SrScIn (P4/nmm)

This crystal was built from LaScIn (P4/nmm) by replacing La by Sr.

r2SCAN: meta-GGA DFT (our DFT code), gave the structure
PBEsol: plane-wave DFT (our DFT code), relaxed for itself

Computing times, on virtual CPUs of a shared AMD EPYC server
Method | k-points | One run
r2SCAN (our DFT code) | 8×8×5 | 48 s on 1 CPU
PBEsol (our DFT code) | 8×8×5 | 28 s on 1 CPU
r2SCAN+SOC (our DFT code) | 8×8×5 | 3.1 min on 1 CPU
HSE06 (our DFT code) | 7×7×4 | 62 s on 4 CPUs
One run is the wall time to compute the 6-atom cell from scratch, at fixed geometry with those k-points, plus any analysis of its bands, orbitals and charges, which differs between methods.

The plasma energy is the unscreened one, from the bands' slopes on the Fermi surface, which was sampled on a fine grid of its own, and not on the k-mesh. It is not the plasmon's energy, which is shifted by transitions between bands. Among metals that have been measured, Drude fits to optical data mostly come within 10% of such values for simple and noble metals. They are up to about 40% lower for transition metals and their compounds, and lower still for strongly correlated ones. The mean over directions is a root mean square. The product ρλ of resistivity and mean free path follows from the Fermi surface alone, which was sampled on a fine grid of its own, and not on the k-mesh. It assumes one mean free path λ for all electrons, and gives neither ρ nor λ by itself. The smaller it is, the less resistivity a thin film's or wire's surfaces add. As a guide to real films it is rough: among metals that have been measured, fits to resistivity against thickness match it for some, and are larger for most, at times tenfold. The mean over directions is a harmonic one.

Formation energy (eV/atom): r2SCAN gives −0.446, PBEsol gives −0.340
Volume per atom (Å³): r2SCAN gives 32.37, PBEsol gives 31.05
Drude plasma energy (mean over directions), in eV: PBEsol gives 1.54
Resistivity times mean free path, ρλ (mean over directions), in 10⁻¹⁶ Ω m²: PBEsol gives 53.8

It has no band gap in r2SCAN. OFR2 in the program VASP has no result, as it failed a test of convergence.

At 0 K, PBEsol finds no imaginary vibration in a supercell of 108 atoms.

The crystal is tetragonal (P4/nmm). Its primitive cell in POSCAR format:
SrScIn
1.0
5.0359 0 0
0 5.0359 0
0 0 7.6591
Sc In Sr
2 2 2
Direct
0 0 0
0.5 0.5 0
0.5 0 0.7949
0 0.5 0.2051
0.5 0 0.3495
0 0.5 0.6505